Relaxed structures: Ti3B4

In Ti3B4, one Ti atom in 15 (7-fold site) was replaced by Ag, Cd or In. All runs used one cell of 35 atoms, in which the atoms and the lattice relaxed.

Ag substituting for Ti (7-fold site) in Ti3B4 (C2/m), 1 in 15, relaxed in r2SCAN:
35
Lattice="6.0738 -3.262 0 3.0349 6.5201 0 -4.5543 -1.6291 6.8729" pbc="T T T"
B 4.55 -1.639 0.889
B 1.523 1.638 0.889
B 4.557 1.571 0.868
B 7.591 1.628 0.874
B 4.551 4.947 0.868
B 3.05 -1.571 1.787
B 0 1.63 1.819
B 3.023 1.57 1.787
B 6.101 1.561 1.781
B 3.006 4.957 1.781
Ti 4.575 -3.276 2.54
Ti 1.53 0.024 2.544
Ti 4.543 -0.025 2.544
Ti 1.498 3.274 2.54
Ag 4.554 3.259 2.593
Ti -0.002 -1.622 4.343
Ti 3.044 -1.628 4.344
Ti 0 1.63 4.327
Ti 3.029 1.627 4.344
Ti 0.001 4.882 4.343
B -1.525 0.004 5.058
B 1.516 -0.007 5.06
B 4.557 0.006 5.06
B 1.524 3.256 5.058
B 1.519 -3.261 5.154
B -0.007 -3.268 5.996
B -3.029 0.008 5.996
B 0 0.005 5.986
B 3.036 -0.001 5.983
B -0.001 3.255 5.986
Ti -1.518 -1.63 6.862
Ti 1.521 -1.627 6.868
Ti -1.522 1.626 6.86
Ti 1.521 1.634 6.86
Ti 4.552 1.626 6.868

Ag substituting for Ti (7-fold site) in Ti3B4 (C2/m), 1 in 15, relaxed in PBEsol:
35
Lattice="6.0516 -3.2288 0 3.024 6.4543 0 -4.5378 -1.6127 6.8382" pbc="T T T"
B 4.535 -1.623 0.886
B 1.516 1.621 0.886
B 4.54 1.556 0.864
B 7.563 1.612 0.873
B 4.535 4.897 0.864
B 3.04 -1.556 1.784
B 6.078 1.547 1.779
B 0 1.614 1.815
B 3.011 1.555 1.784
B 2.997 4.906 1.779
Ti 4.554 -3.241 2.532
Ti 1.524 0.02 2.537
Ti 4.527 -0.022 2.537
Ti 1.497 3.24 2.532
Ag 4.537 3.226 2.567
Ti 0.001 -1.608 4.316
Ti 3.03 -1.614 4.317
Ti 0 1.614 4.302
Ti 3.021 1.613 4.317
Ti -0.001 4.835 4.316
B -1.518 0.003 5.029
B 1.511 -0.006 5.031
B 4.54 0.005 5.031
B 1.518 3.224 5.029
B 1.513 -3.228 5.121
B -0.007 -3.235 5.965
B -3.017 0.008 5.965
B 0 0.007 5.954
B 3.025 -0.001 5.951
B -0.001 3.221 5.954
Ti -1.512 -1.613 6.829
Ti 1.515 -1.61 6.836
Ti -1.517 1.61 6.824
Ti 1.517 1.617 6.824
Ti 4.536 1.608 6.836

Ag substituting for Ti (7-fold site) in Ti3B4 (C2/m), 1 in 15, relaxed in HSE06:
35
Lattice="6.0541 -3.2451 0 3.0246 6.4855 0 -4.5393 -1.6202 6.8455" pbc="T T T"
B 4.534 -1.631 0.886
B 1.519 1.629 0.886
B 4.543 1.56 0.866
B 7.566 1.619 0.869
B 4.534 4.924 0.866
B 3.04 -1.561 1.787
B 0 1.622 1.819
B 3.013 1.559 1.787
B 6.085 1.551 1.778
B 2.993 4.933 1.778
Ti 4.566 -3.26 2.527
Ti 1.525 0.024 2.534
Ti 4.528 -0.026 2.534
Ti 1.488 3.258 2.527
Ag 4.539 3.242 2.579
Ti -0.002 -1.613 4.329
Ti 3.038 -1.621 4.329
Ti 0 1.622 4.311
Ti 3.015 1.619 4.329
Ti 0.001 4.857 4.329
B -1.52 0.003 5.031
B 1.511 -0.01 5.032
B 4.542 0.008 5.032
B 1.519 3.24 5.031
B 1.514 -3.244 5.127
B -0.008 -3.252 5.973
B -3.017 0.009 5.973
B 0 0.004 5.961
B 3.027 -0.001 5.957
B -0.001 3.239 5.961
Ti -1.513 -1.621 6.837
Ti 1.515 -1.62 6.839
Ti -1.517 1.617 6.832
Ti 1.516 1.626 6.832
Ti 4.538 1.618 6.839

Cd substituting for Ti (7-fold site) in Ti3B4 (C2/m), 1 in 15, relaxed in r2SCAN:
35
Lattice="6.081 -3.2692 0 3.04 6.5376 0 -4.5605 -1.6342 6.8942" pbc="T T T"
B 4.556 -1.64 0.893
B 1.525 1.639 0.893
B 4.563 1.569 0.856
B 7.601 1.634 0.876
B 4.558 4.968 0.856
B 3.061 -1.561 1.78
B 0 1.634 1.822
B 3.02 1.561 1.78
B 6.117 1.555 1.779
B 3.004 4.982 1.779
Ti 4.572 -3.278 2.548
Ti 1.509 3.278 2.548
Ti 1.531 0.021 2.553
Ti 4.549 -0.021 2.553
Cd 4.56 3.269 2.633
Ti 0 1.634 4.341
Ti -0.011 -1.622 4.361
Ti 3.055 -1.624 4.366
Ti 3.025 1.623 4.366
Ti 0.011 4.891 4.361
B -1.528 0.005 5.07
B 1.517 -0.009 5.076
B 4.564 0.008 5.076
B 1.528 3.264 5.07
B 1.52 -3.269 5.2
B -0.008 -3.273 6.019
B -3.032 0.004 6.019
B 0.001 0.002 5.997
B 3.04 0 6.003
B -0.001 3.267 5.997
Ti -1.52 -1.634 6.878
Ti 1.526 -1.634 6.891
Ti -1.516 1.628 6.879
Ti 1.516 1.641 6.879
Ti 4.555 1.633 6.891

Cd substituting for Ti (7-fold site) in Ti3B4 (C2/m), 1 in 15, relaxed in PBEsol:
35
Lattice="6.0585 -3.237 0 3.0288 6.4731 0 -4.5436 -1.618 6.8583" pbc="T T T"
B 4.541 -1.624 0.889
B 1.518 1.624 0.889
B 4.546 1.552 0.853
B 7.573 1.618 0.874
B 4.541 4.921 0.853
B 3.05 -1.544 1.776
B 3.008 1.544 1.776
B 6.094 1.538 1.776
B 0 1.618 1.819
B 2.993 4.934 1.776
Ti 4.551 -3.245 2.539
Ti 1.525 0.018 2.544
Ti 4.534 -0.018 2.544
Ti 1.507 3.244 2.539
Cd 4.544 3.236 2.609
Ti -0.009 -1.608 4.334
Ti 3.042 -1.61 4.339
Ti 0 1.618 4.315
Ti 3.016 1.61 4.339
Ti 0.009 4.845 4.334
B -1.521 0.005 5.039
B 1.512 -0.008 5.046
B 4.547 0.008 5.046
B 1.521 3.232 5.039
B 1.515 -3.237 5.166
B -0.01 -3.241 5.986
B -3.019 0.004 5.986
B 0.001 0.004 5.964
B 3.029 0 5.97
B -0.001 3.233 5.964
Ti -1.514 -1.618 6.844
Ti -1.511 1.613 6.842
Ti 1.511 1.624 6.842
Ti 1.52 -1.617 6.856
Ti 4.538 1.616 6.856

Cd substituting for Ti (7-fold site) in Ti3B4 (C2/m), 1 in 15, relaxed in HSE06:
35
Lattice="6.0613 -3.2511 0 3.0302 6.5015 0 -4.5458 -1.6252 6.8658" pbc="T T T"
B 4.54 -1.631 0.89
B 1.521 1.63 0.89
B 4.55 1.557 0.853
B 7.576 1.625 0.872
B 4.542 4.944 0.853
B 3.052 -1.55 1.779
B 6.101 1.545 1.778
B 0 1.625 1.822
B 3.009 1.55 1.779
B 2.99 4.956 1.778
Ti 4.561 -3.261 2.537
Ti 1.528 0.021 2.543
Ti 4.533 -0.022 2.543
Ti 1.5 3.261 2.537
Cd 4.546 3.251 2.613
Ti -0.01 -1.615 4.345
Ti 3.047 -1.617 4.349
Ti 0 1.625 4.326
Ti 3.014 1.617 4.349
Ti 0.009 4.866 4.345
B -1.523 0.005 5.041
B 1.512 -0.011 5.047
B 4.549 0.01 5.047
B 1.522 3.246 5.041
B 1.515 -3.251 5.173
B -0.01 -3.255 5.995
B -3.021 0.005 5.995
B 0.001 0.001 5.97
B 3.031 0 5.976
B -0.002 3.25 5.97
Ti -1.515 -1.625 6.852
Ti 1.52 -1.624 6.862
Ti -1.511 1.617 6.85
Ti 1.511 1.634 6.85
Ti 4.541 1.624 6.862

In substituting for Ti (7-fold site) in Ti3B4 (C2/m), 1 in 15, relaxed in r2SCAN:
35
Lattice="6.079 -3.2699 0 3.0406 6.542 0 -4.5598 -1.636 6.9062" pbc="T T T"
B 4.562 1.571 0.846
B 4.558 4.971 0.846
B 4.558 -1.637 0.894
B 1.522 1.638 0.894
B 7.6 1.636 0.879
B 3.063 -1.56 1.776
B 0 1.635 1.823
B 3.017 1.561 1.776
B 6.116 1.558 1.78
B 3.004 4.985 1.78
Ti 4.557 -3.274 2.555
Ti 1.531 0.015 2.561
Ti 4.548 -0.015 2.561
Ti 1.523 3.275 2.555
In 4.56 3.271 2.655
Ti 0 1.635 4.348
Ti -0.016 -1.621 4.368
Ti 3.056 -1.618 4.376
Ti 3.023 1.619 4.376
Ti 0.016 4.892 4.368
B -1.527 0.005 5.076
B 1.516 -0.006 5.087
B 4.563 0.007 5.087
B 1.527 3.266 5.076
B 1.519 -3.271 5.223
B -0.009 -3.272 6.03
B -3.031 0 6.03
B 0.001 0.001 6.003
B 3.04 0 6.018
B 0 3.269 6.003
Ti -1.52 -1.636 6.888
Ti 1.528 -1.636 6.904
Ti -1.51 1.629 6.891
Ti 1.511 1.642 6.891
Ti 4.552 1.637 6.904

In substituting for Ti (7-fold site) in Ti3B4 (C2/m), 1 in 15, relaxed in PBEsol:
35
Lattice="6.057 -3.2392 0 3.0295 6.4803 0 -4.5433 -1.6205 6.8701" pbc="T T T"
B 4.545 1.553 0.843
B 4.542 4.928 0.843
B 4.542 -1.622 0.891
B 1.515 1.623 0.891
B 7.572 1.621 0.876
B 3.053 -1.543 1.772
B 3.005 1.543 1.772
B 6.095 1.54 1.776
B 0 1.62 1.819
B 2.992 4.941 1.776
Ti 4.538 -3.242 2.545
Ti 1.52 3.243 2.545
Ti 1.524 0.014 2.551
Ti 4.534 -0.013 2.551
In 4.543 3.241 2.638
Ti -0.016 -1.606 4.343
Ti 0 1.62 4.322
Ti 0.016 4.846 4.343
Ti 3.046 -1.605 4.35
Ti 3.012 1.605 4.35
B -1.521 0.005 5.045
B 1.521 3.235 5.045
B 1.511 -0.007 5.056
B 4.546 0.007 5.056
B 1.514 -3.24 5.189
B -0.011 -3.241 5.996
B -3.018 0.001 5.996
B 0.001 0.003 5.97
B 3.029 0 5.984
B 0 3.237 5.97
Ti -1.515 -1.62 6.853
Ti 1.522 -1.621 6.868
Ti -1.505 1.615 6.855
Ti 1.506 1.625 6.855
Ti 4.535 1.621 6.868

In substituting for Ti (7-fold site) in Ti3B4 (C2/m), 1 in 15, relaxed in HSE06:
35
Lattice="6.0583 -3.2513 0 3.0308 6.5057 0 -4.5446 -1.6272 6.8765" pbc="T T T"
B 4.548 1.56 0.843
B 4.542 4.947 0.843
B 4.542 -1.627 0.891
B 1.516 1.628 0.891
B 7.574 1.628 0.876
B 3.054 -1.55 1.774
B 6.099 1.548 1.78
B 0 1.626 1.822
B 3.005 1.551 1.774
B 2.99 4.959 1.78
Ti 4.543 -3.256 2.544
Ti 1.528 0.016 2.55
Ti 4.531 -0.015 2.55
Ti 1.516 3.257 2.544
In 4.545 3.253 2.639
Ti 0 1.626 4.331
Ti -0.015 -1.613 4.351
Ti 3.047 -1.61 4.358
Ti 3.012 1.612 4.358
Ti 0.015 4.866 4.351
B -1.521 0.005 5.046
B 1.522 3.248 5.046
B 1.511 -0.007 5.059
B 4.548 0.008 5.059
B 1.514 -3.252 5.194
B -0.011 -3.253 6.004
B -3.019 0 6.004
B 0.001 0 5.975
B 3.029 0.001 5.99
B -0.001 3.252 5.975
Ti -1.515 -1.627 6.859
Ti 1.522 -1.627 6.874
Ti -1.505 1.618 6.86
Ti 1.506 1.634 6.86
Ti 4.537 1.628 6.874
